Relaxed structures: MgSiN2

The amount of Sb in MgSiN2 was varied, by putting it in place of one Si atom in cells of 32 and 16 atoms. In each cell the atoms and the lattice relaxed.

Sb substituting for Si in MgSiN2 (Pna21), 12.5% Sb, spin-polarized, relaxed in r2SCAN (VASP):
32
Lattice="-5.4165 -0.0051 5.0616 5.3962 -0.0595 5.0401 -0.023 6.483 -5.0925" pbc="T T T"
Si -0.41 5.647 -2.578
N 2.276 3.851 -0.83
N -0.362 5.785 -0.829
N -0.543 2.264 -0.349
Mg -2.275 5.626 -0.084
Mg 3.202 5.553 -0.088
Si 0.372 0.786 0.039
Mg 0.431 4.072 -0.031
N -2.528 2.577 1.699
N 2.97 2.617 1.688
N 0.273 0.597 1.785
N -4.848 4.244 2.023
N -2.1 5.367 2.032
N 3.269 5.422 2.045
N 0.605 4.233 2.065
Mg 2.301 0.735 2.337
Mg -0.535 2.458 2.294
Si -3.151 4.012 2.486
Si 2.307 4.005 2.493
Mg -3.163 0.785 2.573
Si -0.422 5.578 2.575
N 2.432 3.75 4.224
N -0.874 2.413 4.33
N -0.29 5.758 4.308
N 2.446 0.853 4.408
N -3.339 0.96 4.675
Mg 0.453 3.951 4.95
Si 3.121 2.346 5.012
Si -2.457 2.455 5.005
Sb 0.449 0.979 5.052
N 0.221 0.583 7.055
Mg -0.523 2.432 7.622

Sb substituting for Si in MgSiN2 (Pna21), 12.5% Sb, spin-polarized, relaxed in PBEsol (VASP):
32
Lattice="-5.424 -0.0038 5.0756 5.3984 -0.057 5.0484 -0.0196 6.5061 -5.1011" pbc="T T T"
Si -0.411 5.665 -2.586
N 2.28 3.867 -0.833
N -0.369 5.794 -0.832
N -0.537 2.276 -0.347
Mg -2.282 5.646 -0.079
Mg 3.205 5.574 -0.086
Si 0.374 0.792 0.038
Mg 0.431 4.087 -0.027
N -2.534 2.584 1.706
N 2.968 2.628 1.693
N 0.271 0.601 1.791
N -4.856 4.258 2.027
N -2.106 5.388 2.037
N 3.267 5.444 2.046
N 0.6 4.253 2.071
Mg 2.306 0.739 2.34
Mg -0.532 2.469 2.307
Si -3.156 4.027 2.492
Si 2.305 4.023 2.498
Mg -3.166 0.787 2.58
Si -0.426 5.604 2.582
N 2.43 3.765 4.235
N -0.288 5.783 4.321
N 2.459 0.858 4.41
N -0.864 2.432 4.351
N -3.339 0.965 4.688
Si 3.124 2.357 5.022
Si -2.459 2.468 5.02
Mg 0.452 3.976 4.963
Sb 0.449 0.972 5.056
N 0.212 0.597 7.075
Mg -0.529 2.449 7.643

Sb substituting for Si in MgSiN2 (Pna21), 25% Sb, relaxed in r2SCAN (VASP):
16
Lattice="0.0001 0.0184 5.0643 5.5055 -0.0173 0.0002 -0.0211 6.6163 0.0237" pbc="T T T"
N 2.959 2.703 1.744
N 0.254 0.662 2.023
N 0.622 4.386 2.049
N 3.356 5.523 2.084
Mg 2.367 0.799 2.459
Mg 4.962 2.593 2.479
Si 2.32 4.135 2.531
Si 5.069 5.698 2.567
N 2.354 3.911 4.27
N 5.09 5.723 4.299
N 2.504 0.984 4.598
N 4.79 2.609 4.584
Sb 0.392 0.877 4.98
Mg 3.213 5.679 5.03
Si 3.129 2.562 5.063
Mg 0.495 4.149 5.057

Sb substituting for Si in MgSiN2 (Pna21), 25% Sb, relaxed in PBEsol (VASP):
16
Lattice="-0.0015 0.0168 5.0796 5.5034 -0.0147 -0.0016 -0.0179 6.6335 0.0216" pbc="T T T"
N 2.959 2.711 1.743
N 0.255 0.668 2.043
N 0.623 4.398 2.051
N 3.353 5.543 2.085
Mg 2.37 0.803 2.467
Mg 4.965 2.604 2.485
Si 2.321 4.149 2.533
Si 5.069 5.717 2.572
N 2.358 3.922 4.277
N 5.086 5.733 4.31
N 2.493 0.988 4.605
N 4.797 2.609 4.59
Sb 0.388 0.871 5.003
Mg 3.206 5.694 5.045
Si 3.128 2.567 5.072
Mg 0.497 4.156 5.073
